Computed properties of VFe2Si (F-43m)

This crystal was derived from Mn3Si (Fm-3m) by replacing 33.3% of the Mn by V in an ordered pattern, then replacing Mn by Fe.

The geometry is from PBEsol (VASP, 500 eV cutoff) under symmetry constraints. Single-point runs followed with all-electron LDA (FLEUR). Values from the machine-learned potential SevenNet-0 follow a separate relaxation.

Computing times, on virtual CPUs of a shared Intel Xeon server
Method | k-points | One run
PBEsol (VASP) | 11×11×11 | not given
LDA (FLEUR) | 11×11×11 | 6.8 min on 1 CPU
r2SCAN (Quantum ESPRESSO) | 11×11×11 | not given
rMS-RPBEl (VASP) | 11×11×11 | not given
RPA@PBEsol (VASP) | n/a | not given
SevenNet-0 | n/a | under 1 s on 1 CPU
PBEsol+DMFT (w2dynamics) | 10×10×10 | not given
One run is the wall time to compute the 4-atom cell from scratch, at fixed geometry with those k-points, plus any analysis of its bands, orbitals and charges, which differs between methods. The RPA's time for a cell covers about twenty starts of its program, on the primitive cell and several k-meshes, which count as one run. DMFT's k-points and times are for primitive cells, which can have fewer atoms, and one run covers its bands and all the iterations of its loop.

The density of states is a broadened average over interpolated bands, and can be 20% or more from the value at the Fermi level itself. Bulk VFe2Si (VFe2Si) was computed with parallel spins. At its relaxed geometry under PBEsol, one antiparallel start ends about 25 meV per magnetic atom higher, and no other order was tried.

The crystal is cubic (F-43m). Its primitive cell in extended XYZ format, in Å:
4
Lattice="-2.8288 0 -2.8288 0 -2.8288 -2.8288 -2.8288 -2.8288 0" pbc="T T T"
Si -2.829 -2.829 -2.829
Fe 0 0 0
Fe -4.243 -4.243 -4.243
V -1.414 -1.414 -1.414

Formation energy (eV/atom): SevenNet-0 gives −0.358
Spin moment per atom (μB): LDA gives 0.67
Volume per atom (Å³): SevenNet-0 gives 11.47
Bulk modulus (GPa): SevenNet-0 gives 137
Density of states within 0.4 eV of E_F (states/eV per atom): LDA gives 0.89

The hybrid HSE06 in the program VASP has no result, as it failed a test of convergence. Dynamical mean-field theory (PBEsol+DMFT in w2dynamics; U = 6.6 eV and J = 0.82 eV on Fe d; U = 4.9 eV and J = 0.64 eV on V d) describes the paramagnet at 600 K. Such results depend on U and J. The paramagnet is a metal whose carriers scatter off the localised d electrons of Fe, so no mass enhancement is given. It has unscreened d moments of up to 2.0 μB.

At 0 K, SevenNet-0 finds it unstable, with imaginary vibration in a supercell of 32 atoms (down to 56i cm⁻¹). The RPA's numerical error is about 5 meV per atom in a crystal with a clear gap and 15 in one without (40 in a magnetic metal), or at times three times that, so it doesn't resolve smaller differences. Its formation energies count from magnetic elements whose own energies can be 0.1 to 0.2 eV per atom off. In RPA@PBEsol (VASP), at the PBEsol geometry and so with some strain energy, this crystal's formation energy from the elements is −0.228 eV/atom.